Magnetic moments of BaLa2Fe2O7 (I4/mmm)

The starting structure is Materials Project mp-1227917.

VASP relaxed the atoms and the lattice in PBE+U, with PBE PAW potentials (O, Fe_pv, Ba_sv_GW, La), a 520 eV cutoff, Gaussian smearing of 0.05 eV, U = 5.3 eV on Fe d and 4×4×4 k-points along the computed cell's own vectors. r2SCAN was run once at that geometry, with no U, from the same starting spins. The spins are collinear and spin–orbit coupling is left out, so no moment has an orbital part. An atom's moment is the part within a sphere round it, so the atoms' moments needn't add up to the cell's. In a test, such moments on V to Ni lay typically 0.2 to 0.4 μB from measured ordered moments. In a test, a search of spin orders like the one below ended with antiparallel spins for three in four known antiferromagnets, and with parallel ones for seven in eight ferromagnets.

Computing times, on virtual CPUs of a shared Intel Xeon server
Method | k-points | Work | Runs | Total CPU time
PBE+U (VASP) | 4×4×4 | 1 cell of 24 atoms, relaxed | 8 | 6 h
r2SCAN (VASP) | 4×4×4 | 1 cell of 24 atoms, fixed geometry | 1 | 4.2 h
A total includes any relaxation, mostly from another method's geometry, and further runs for band edges, spin states, other properties or references, whose cells and meshes can differ.

The PBE+U formation energy is against the pure elements, each relaxed by the same method but with no U on Fe. It includes the fitted corrections of Wang et al. (2021) that the Materials Project uses: −0.687 eV for each O and −2.256 eV for each Fe. In a test on known compounds, such values lay typically 0.05 eV per atom from measured enthalpies, and over 0.18 in one case of ten. It doesn't show whether the crystal is stable against other compounds.

The crystal is tetragonal (I4/mmm). Its 24-atom cell in extended XYZ format, in Å:
24
Lattice="3.9785 3.9785 0 -3.9785 3.9785 0 -1.9893 1.9893 10.3825" pbc="T T T"
O -1.989 5.968 6.108
O 0 3.979 4.274
O -3.979 5.968 8.174
O -1.989 7.957 8.174
O 1.989 3.979 2.208
O 0 1.989 2.208
O 0 0 0
O -1.989 1.989 6.108
O -3.979 3.979 4.274
O 0 5.968 8.174
O -1.989 3.979 8.174
O -1.989 3.979 2.208
O 0 5.968 2.208
O 0 3.979 0
Fe -1.989 5.968 8.372
Fe 0 3.979 2.01
Fe -1.989 1.989 8.372
Fe -3.979 3.979 2.01
Ba 1.989 1.989 0
Ba -1.989 1.989 0
La -1.989 5.968 3.784
La 0 3.979 6.598
La -1.989 1.989 3.784
La -3.979 3.979 6.598

Spin moments in μB, in the same order of atoms:
PBE+U: 0.05 −0.05 0.00 0.00 0.00 0.00 0.00 −0.05 0.05 0.00 0.00 0.00 0.00 0.00 4.18 −4.18 −4.18 4.18 0.00 0.00 0.01 −0.01 −0.01 0.01
r2SCAN: 0.06 −0.06 0.00 0.00 0.00 0.00 0.00 −0.06 0.06 0.00 0.00 0.00 0.00 0.00 3.95 −3.95 −3.95 3.95 0.00 0.00 0.01 −0.01 −0.01 0.01

Net spin moment of the 24-atom cell: PBE+U gives 0.00 μB, r2SCAN gives 0.00 μB
Formation energy: PBE+U gives −2.910 eV/atom
Volume: PBE+U gives 13.70 Å³ per atom

In PBE+U the state given has antiparallel spins that cancel, and a gap at the computed k-points. Its spins started with sizes of 5 μB on Fe. The cell was doubled to hold this order. The crystal was first relaxed from a start with parallel spins, and two other patterns of signs were then tried at that geometry. The lower lay 217 meV per atom of Fe below the first state, so it was relaxed in its turn and is the one given. The first had parallel spins, with a net moment of 20.00 μB for this cell. An order that wasn't tried may lie lower. The relaxation kept the symmetry of the atoms and their starting spins. Any distortions of under 0.02 Å were then averaged out.